Relaxed structures: Nb2AsP

Superlattices of Nb2AsP and Ta2AsP were built with (100) interfaces. Each has n planes of Nb and then n of Ta, and n was varied. Indices refer to the conventional cell of the ordered crystal (Cm). On the tetragonal axes of the simpler crystal in which P and As aren't told apart, (100) is of the type {001}. Each stands free: its atoms and lattice relaxed, so the two kinds of layer share one in-plane lattice. The two pure crystals are given unstrained, in the same structure.

Nb2AsP (Cm), relaxed in r2SCAN (VASP):
{"group": "Cm", "cell": {"a": 12.088, "b": 3.391, "c": 6.805, "beta": 106.21}, "sites": [["As", "2a", 0.168, 0, 0.3337], ["As", "2a", 0.4174, 0.5, 0.46], ["Nb", "2a", 0.002, 0.5, 0.7587], ["Nb", "2a", 0.2496, 0.5, 0.6363], ["Nb", "2a", 0.2507, 0.5, 0.1145], ["Nb", "2a", 0.4974, 0, 0.2397], ["P", "2a", 0.1671, 0, 0.8348], ["P", "2a", 0.4173, 0.5, 0.957]]}

Nb2AsP (Cm), relaxed in PBEsol (GPAW):
{"group": "Cm", "cell": {"a": 11.893, "b": 3.374, "c": 6.782, "beta": 106.38}, "sites": [["As", "2a", 0.1688, 0, 0.3344], ["As", "2a", 0.4178, 0.5, 0.4601], ["Nb", "2a", 0.0014, 0.5, 0.7582], ["Nb", "2a", 0.2491, 0.5, 0.6361], ["Nb", "2a", 0.2504, 0.5, 0.1144], ["Nb", "2a", 0.4971, 0, 0.239], ["P", "2a", 0.1673, 0, 0.8351], ["P", "2a", 0.4177, 0.5, 0.9574]]}

Nb2AsP (Cm), relaxed in AM05 (VASP):
{"group": "Cm", "cell": {"a": 11.885, "b": 3.38, "c": 6.796, "beta": 106.45}, "sites": [["As", "2a", 0.169, 0, 0.3344], ["As", "2a", 0.4179, 0.5, 0.4601], ["Nb", "2a", 0.0013, 0.5, 0.7582], ["Nb", "2a", 0.249, 0.5, 0.636], ["Nb", "2a", 0.2502, 0.5, 0.1142], ["Nb", "2a", 0.497, 0, 0.2391], ["P", "2a", 0.1673, 0, 0.8351], ["P", "2a", 0.4178, 0.5, 0.9576]]}

TaNbAsP (Cm), 1 + 1 superlattice, relaxed in r2SCAN (VASP):
{"group": "Cm", "cell": {"a": 12.058, "b": 3.387, "c": 6.793, "beta": 106.18}, "sites": [["As", "2a", 0.1677, 0, 0.3339], ["As", "2a", 0.4175, 0.5, 0.4602], ["Nb", "2a", 0.2496, 0.5, 0.6364], ["Nb", "2a", 0.2508, 0.5, 0.1147], ["P", "2a", 0.1667, 0, 0.8347], ["P", "2a", 0.4174, 0.5, 0.957], ["Ta", "2a", 0.0024, 0.5, 0.7594], ["Ta", "2a", 0.4973, 0, 0.2385]]}

TaNbAsP (Cm), 1 + 1 superlattice, relaxed in PBEsol (GPAW):
{"group": "Cm", "cell": {"a": 11.922, "b": 3.374, "c": 6.761, "beta": 106.34}, "sites": [["As", "2a", 0.1687, 0, 0.3342], ["As", "2a", 0.4174, 0.5, 0.4601], ["Nb", "2a", 0.2493, 0.5, 0.6361], ["Nb", "2a", 0.2506, 0.5, 0.1146], ["P", "2a", 0.1672, 0, 0.8348], ["P", "2a", 0.4173, 0.5, 0.957], ["Ta", "2a", 0.002, 0.5, 0.7594], ["Ta", "2a", 0.4971, 0, 0.2387]]}

TaNbAsP (Cm), 1 + 1 superlattice, relaxed in AM05 (VASP):
{"group": "Cm", "cell": {"a": 11.886, "b": 3.373, "c": 6.765, "beta": 106.38}, "sites": [["As", "2a", 0.1683, 0, 0.3341], ["As", "2a", 0.4181, 0.5, 0.4604], ["Nb", "2a", 0.2491, 0.5, 0.636], ["Nb", "2a", 0.2504, 0.5, 0.1145], ["P", "2a", 0.1666, 0, 0.8347], ["P", "2a", 0.418, 0.5, 0.9574], ["Ta", "2a", 0.0018, 0.5, 0.7594], ["Ta", "2a", 0.497, 0, 0.2383]]}

TaNbAsP (Pm), 2 + 2 superlattice, relaxed in r2SCAN (VASP):
{"group": "Pm", "cell": {"a": 6.787, "b": 3.387, "c": 12.071, "beta": 106.2}, "sites": [["As", "1a", 0.3341, 0, 0.1681], ["As", "1a", 0.4602, 0, 0.9176], ["As", "1b", 0.3334, 0.5, 0.6676], ["As", "1b", 0.4597, 0.5, 0.4168], ["Nb", "1a", 0.1142, 0, 0.7509], ["Nb", "1a", 0.2395, 0, 0.4969], ["Nb", "1a", 0.6364, 0, 0.7496], ["Nb", "1a", 0.7585, 0, 0.5013], ["P", "1a", 0.8347, 0, 0.1672], ["P", "1a", 0.9569, 0, 0.9177], ["P", "1b", 0.8345, 0.5, 0.6667], ["P", "1b", 0.9569, 0.5, 0.4167], ["Ta", "1b", 0.114, 0.5, 0.2507], ["Ta", "1b", 0.2393, 0.5, 0.9982], ["Ta", "1b", 0.6371, 0.5, 0.2497], ["Ta", "1b", 0.7599, 0.5, 0.0031]]}

TaNbAsP (Pm), 2 + 2 superlattice, relaxed in PBEsol (GPAW):
{"group": "Pm", "cell": {"a": 6.756, "b": 3.372, "c": 11.938, "beta": 106.31}, "sites": [["As", "1a", 0.3337, 0, 0.6682], ["As", "1a", 0.4602, 0, 0.4178], ["As", "1b", 0.3343, 0.5, 0.1686], ["As", "1b", 0.4599, 0.5, 0.9172], ["Nb", "1b", 0.114, 0.5, 0.7505], ["Nb", "1b", 0.2396, 0.5, 0.4971], ["Nb", "1b", 0.6361, 0.5, 0.749], ["Nb", "1b", 0.7585, 0.5, 0.5012], ["P", "1a", 0.8347, 0, 0.6668], ["P", "1a", 0.9575, 0, 0.4178], ["P", "1b", 0.8348, 0.5, 0.1671], ["P", "1b", 0.9568, 0.5, 0.9173], ["Ta", "1a", 0.1142, 0, 0.2507], ["Ta", "1a", 0.239, 0, 0.9977], ["Ta", "1a", 0.6368, 0, 0.2495], ["Ta", "1a", 0.7595, 0, 0.0024]]}

Ta2AsP (Cm), relaxed in r2SCAN (VASP):
{"group": "Cm", "cell": {"a": 12.047, "b": 3.378, "c": 6.781, "beta": 106.17}, "sites": [["As", "2a", 0.1678, 0, 0.3339], ["As", "2a", 0.4171, 0.5, 0.46], ["P", "2a", 0.1669, 0, 0.8347], ["P", "2a", 0.4171, 0.5, 0.9568], ["Ta", "2a", 0.0024, 0.5, 0.7593], ["Ta", "2a", 0.2498, 0.5, 0.6371], ["Ta", "2a", 0.2509, 0.5, 0.1142], ["Ta", "2a", 0.4974, 0, 0.2388]]}

Ta2AsP (Cm), relaxed in PBEsol (GPAW):
{"group": "Cm", "cell": {"a": 11.928, "b": 3.368, "c": 6.762, "beta": 106.34}, "sites": [["As", "2a", 0.1683, 0, 0.334], ["As", "2a", 0.4174, 0.5, 0.46], ["P", "2a", 0.167, 0, 0.8346], ["P", "2a", 0.4174, 0.5, 0.957], ["Ta", "2a", 0.002, 0.5, 0.7593], ["Ta", "2a", 0.2494, 0.5, 0.6366], ["Ta", "2a", 0.2507, 0.5, 0.1142], ["Ta", "2a", 0.4973, 0, 0.239]]}

Ta2AsP (Cm), relaxed in AM05 (VASP):
{"group": "Cm", "cell": {"a": 11.888, "b": 3.359, "c": 6.746, "beta": 106.35}, "sites": [["As", "2a", 0.1685, 0, 0.334], ["As", "2a", 0.4174, 0.5, 0.46], ["P", "2a", 0.167, 0, 0.8347], ["P", "2a", 0.4175, 0.5, 0.9571], ["Ta", "2a", 0.0019, 0.5, 0.7594], ["Ta", "2a", 0.2494, 0.5, 0.6367], ["Ta", "2a", 0.2506, 0.5, 0.114], ["Ta", "2a", 0.4972, 0, 0.2388]]}
